Relaxed structures: Cu2C3S3

In Cu2C3S3, one C atom in 12 (site 1 of 3) was replaced by Al, Ga or Sb. All runs used one cell of 32 atoms, in which the atoms and the lattice relaxed.

Al substituting for C (site 1 of 3) in Cu2C3S3 (P-1), 1 in 12, relaxed in r2SCAN:
32
Lattice="7.3652 0.7734 -0.5758 -1.5367 -9.0486 -0.0392 2.9912 -3.7358 -7.6248" pbc="T T T"
C 7.064 -6.472 -7.421
C 8.064 -8.648 -7.172
Al 4.126 -6.438 -7.059
C 4.545 -9.315 -7.046
Cu 1.35 -12.36 -6.922
S 6.105 -5.164 -6.714
C 7.505 -7.498 -6.592
S 2.345 -5.356 -6.427
S 4.757 -10.919 -6.257
C 4.219 -8.227 -6.27
S 1.123 -10.722 -5.496
Cu 8.214 -1.858 -4.974
S 7.49 -7.348 -4.831
S 3.842 -8.388 -4.581
Cu 3.361 -4.69 -4.554
Cu 6.743 -5.173 -4.491
Cu 5.053 -1.617 -4.158
Cu 2.141 -6.922 -3.849
Cu 5.455 -7.17 -3.648
S 1.321 -4.732 -3.481
S 5.124 -3.863 -3.525
S 8.01 -1.128 -2.903
S 4.057 -1.258 -2.073
C 4.913 -3.887 -1.755
C 1.381 -4.454 -1.725
S 2.432 -6.941 -1.605
S 5.965 -6.48 -1.595
C 1.074 -3.16 -1.308
C 4.354 -2.725 -1.172
C 5.25 -5 -0.954
C 1.73 -5.541 -0.867
Cu 2.002 -8.724 -0.41

Al substituting for C (site 1 of 3) in Cu2C3S3 (P-1), 1 in 12, relaxed in PBEsol:
32
Lattice="7.2174 0.7765 -0.5559 -1.5157 -9.0003 -0.0483 2.9093 -3.7167 -7.595" pbc="T T T"
C 6.896 -6.427 -7.374
C 4.428 -9.287 -7.057
C 7.846 -8.626 -7.11
Al 4.024 -6.401 -7.032
Cu 2.737 -3.34 -6.771
S 5.977 -5.09 -6.682
C 7.311 -7.459 -6.537
S 4.638 -10.895 -6.299
C 4.12 -8.2 -6.265
S 2.215 -5.388 -6.329
S 1.077 -10.668 -5.437
Cu 8.009 -1.835 -4.954
S 7.302 -7.299 -4.781
S 3.76 -8.344 -4.581
Cu 6.625 -5.118 -4.494
Cu 3.35 -4.695 -4.537
Cu 2.057 -6.836 -3.917
Cu 5.446 -1.558 -3.929
Cu 5.237 -6.984 -3.661
S 1.287 -4.654 -3.489
S 5.058 -3.831 -3.487
S 7.663 -1.106 -2.895
S 3.997 -1.255 -2.071
S 2.339 -6.903 -1.678
C 1.318 -4.4 -1.737
C 4.815 -3.89 -1.729
S 5.727 -6.532 -1.55
C 0.981 -3.12 -1.313
C 4.275 -2.713 -1.153
C 1.674 -5.509 -0.902
C 5.108 -5.013 -0.922
Cu 1.998 -8.675 -0.463

Ga substituting for C (site 1 of 3) in Cu2C3S3 (P-1), 1 in 12, relaxed in r2SCAN:
32
Lattice="7.3926 0.7386 -0.5569 -1.5029 -9.0327 -0.0432 3.002 -3.7463 -7.6277" pbc="T T T"
C 7.118 -6.493 -7.412
C 8.114 -8.67 -7.16
Ga 4.128 -6.498 -7.08
C 4.589 -9.335 -7.046
Cu 1.386 -12.342 -6.906
S 6.142 -5.196 -6.715
C 7.556 -7.517 -6.583
S 2.38 -5.356 -6.404
S 4.811 -10.941 -6.262
C 4.263 -8.261 -6.255
S 1.153 -10.698 -5.494
Cu 8.243 -1.903 -4.976
S 7.545 -7.362 -4.822
S 3.895 -8.396 -4.568
Cu 6.77 -5.192 -4.499
Cu 3.373 -4.655 -4.537
Cu 5.168 -1.636 -4.11
Cu 2.179 -6.92 -3.854
Cu 5.528 -7.204 -3.626
S 1.331 -4.739 -3.484
S 5.16 -3.884 -3.512
S 7.987 -1.176 -2.907
S 4.086 -1.28 -2.067
C 1.389 -4.457 -1.729
C 4.953 -3.906 -1.741
S 2.46 -6.936 -1.609
S 6.008 -6.501 -1.57
C 1.062 -3.161 -1.336
C 4.393 -2.743 -1.159
C 1.751 -5.54 -0.867
C 5.289 -5.017 -0.937
Cu 2.058 -8.731 -0.417

Ga substituting for C (site 1 of 3) in Cu2C3S3 (P-1), 1 in 12, relaxed in PBEsol:
32
Lattice="7.2464 0.7461 -0.5381 -1.4887 -8.9828 -0.0608 2.9199 -3.7316 -7.6036" pbc="T T T"
C 6.952 -6.447 -7.375
C 4.471 -9.305 -7.067
C 7.907 -8.643 -7.11
Ga 4.02 -6.464 -7.071
S 6.001 -5.131 -6.692
Cu 2.736 -3.34 -6.75
C 7.37 -7.476 -6.539
S 4.691 -10.914 -6.313
C 4.167 -8.23 -6.26
S 2.252 -5.395 -6.307
S 1.114 -10.642 -5.443
Cu 8.043 -1.881 -4.961
S 7.368 -7.309 -4.783
S 3.813 -8.352 -4.576
Cu 6.635 -5.141 -4.507
Cu 3.335 -4.633 -4.52
Cu 2.102 -6.826 -3.93
Cu 5.462 -1.587 -3.928
Cu 5.347 -7.066 -3.63
S 1.277 -4.666 -3.495
S 5.082 -3.848 -3.483
S 7.681 -1.139 -2.907
S 4.02 -1.271 -2.067
S 2.365 -6.896 -1.687
C 1.319 -4.404 -1.745
C 4.852 -3.904 -1.722
S 5.777 -6.549 -1.526
C 0.976 -3.118 -1.347
C 4.312 -2.725 -1.145
C 1.69 -5.507 -0.907
C 5.152 -5.024 -0.912
Cu 2.04 -8.678 -0.473

Sb substituting for C (site 1 of 3) in Cu2C3S3 (P-1), 1 in 12, relaxed in r2SCAN:
32
Lattice="8.069 0.4073 -0.2327 -1.2352 -8.5243 0.0525 3.0997 -3.5394 -7.5779" pbc="T T T"
C 8.315 -6.199 -7.155
Cu 2.074 -11.738 -7.077
C 4.566 -9.154 -7.003
C 8.711 -8.585 -6.959
S 4.285 -10.842 -6.46
S 8.001 -4.621 -6.486
C 8.437 -7.347 -6.357
Sb 5.231 -6.25 -6.279
C 4.387 -8.165 -6.072
S 8.731 -10.054 -6.024
S 3.066 -5.203 -5.989
S 8.283 -7.241 -4.596
S 3.758 -8.431 -4.512
Cu 7.879 -4.922 -4.249
Cu 5.356 -2.076 -4.113
Cu 2.194 -6.478 -3.994
Cu 3.726 -4.43 -3.988
Cu 0.463 -9.995 -3.661
S 5.823 -4.122 -3.326
S 1.611 -3.984 -3.209
Cu 4.477 -6.972 -2.879
S 5.154 -1.329 -1.939
S 2.4 -6.708 -1.716
C 5.684 -3.981 -1.56
S 6.251 -6.649 -1.541
S 1.678 -1.28 -1.501
C 1.77 -4.052 -1.433
C 5.361 -2.756 -0.975
C 1.861 -5.345 -0.788
C 5.826 -5.127 -0.774
C 1.808 -2.835 -0.797
Cu 3.698 -0.039 -0.487

Sb substituting for C (site 1 of 3) in Cu2C3S3 (P-1), 1 in 12, relaxed in PBEsol:
32
Lattice="7.9433 0.3864 -0.2034 -1.1987 -8.436 0.0339 3.034 -3.5227 -7.5169" pbc="T T T"
C 8.168 -6.162 -7.09
Cu 2.083 -11.658 -7.022
C 4.496 -9.085 -6.948
C 8.569 -8.549 -6.878
S 4.207 -10.767 -6.406
S 7.888 -4.571 -6.439
C 8.286 -7.307 -6.284
Sb 5.193 -6.183 -6.18
C 4.333 -8.098 -6.008
S 2.966 -5.206 -5.954
S 8.625 -10.004 -5.936
S 3.679 -8.365 -4.462
S 8.124 -7.191 -4.527
Cu 7.77 -4.863 -4.209
Cu 5.224 -2.104 -4.085
Cu 2.144 -6.439 -3.991
Cu 3.638 -4.403 -3.98
Cu 0.472 -9.891 -3.617
S 5.725 -4.138 -3.309
S 1.564 -3.893 -3.185
Cu 4.41 -6.869 -2.884
S 5.098 -1.325 -1.939
S 2.378 -6.645 -1.727
C 5.593 -3.978 -1.551
S 6.157 -6.64 -1.514
S 1.676 -1.223 -1.452
C 1.756 -3.989 -1.415
C 5.278 -2.746 -0.973
C 1.848 -5.289 -0.791
C 5.743 -5.118 -0.755
C 1.819 -2.783 -0.762
Cu 3.602 -0.062 -0.504
